Trigonal LaPd2Cd from first principles

This crystal was modelled from LaPd2Sn (R-3m) by replacing Sn by Cd.

The geometry is from r2SCAN (our DFT code, 500 eV cutoff) under symmetry constraints. Values from the hybrid HSE06 (our DFT code) follow a separate relaxation.

Computing times, on virtual CPUs of a shared AMD EPYC server
Method | k-points | One run
r2SCAN (our DFT code) | 9×9×9 | 32 s on 1 CPU
rSCAN (GPAW) | 9×9×9 | not given
SCAN+rVV10 (VASP) | 9×9×9 | not given
HSE06 (our DFT code) | 7×7×7 | 35 s on 4 CPUs
One run is the wall time to compute the 4-atom cell from scratch, at fixed geometry with those k-points, plus any analysis of its bands, orbitals and charges, which differs between methods.

The plasma energy is the unscreened one, from the bands' slopes on the Fermi surface, which was sampled on a fine grid of its own, and not on the k-mesh. It is not the plasmon's energy, which is shifted by transitions between bands. Among metals that have been measured, Drude fits to optical data mostly come within 10% of such values for simple and noble metals. They are up to about 40% lower for transition metals and their compounds, and lower still for strongly correlated ones. The mean over directions is a root mean square, and can be far from the value in any one direction: here the values in the basal plane and along c differ by a factor of up to 1.7. The resistivity is only the part that phonons cause in a perfect, ordered crystal, by the Boltzmann equation with harmonic phonons and no thermal expansion. In tests, half of 74 compounds measured 1.1 to 2 times r2SCAN's value, or 1.2 to 2.1 times PBEsol's, in part from their defects. A quarter measured more, carbides often several times as much, and a few about a third less than was computed. The mean over directions is the inverse of the mean conductivity, and is near a polycrystal's value. HSE06 tends to make a metal's bands too wide and its moments too large, so a GGA is often nearer to measurement.

{"space_group": "R-3m (No. 166, hexagonal axes)", "abc_angstrom": [4.645, 4.645, 14.2], "angles": [90, 90, 120], "sites": [["Pd", "6c", 0, 0, 0.2121], ["Cd", "3b", 0, 0, 0.5], ["La", "3a", 0, 0, 0]]}

At 0 K, r2SCAN finds no imaginary vibration in a supercell of 256 atoms.

Formation energy (eV/atom): r2SCAN gives −0.722, HSE06 gives −0.834
Volume per atom (Å³): r2SCAN gives 22.11, HSE06 gives 22.26
Resistivity from phonons at 300 K (mean over directions), in μΩ cm: r2SCAN gives 20.5
Drude plasma energy (mean over directions), in eV: r2SCAN gives 4.74

It has no band gap in r2SCAN. It has none in HSE06 either.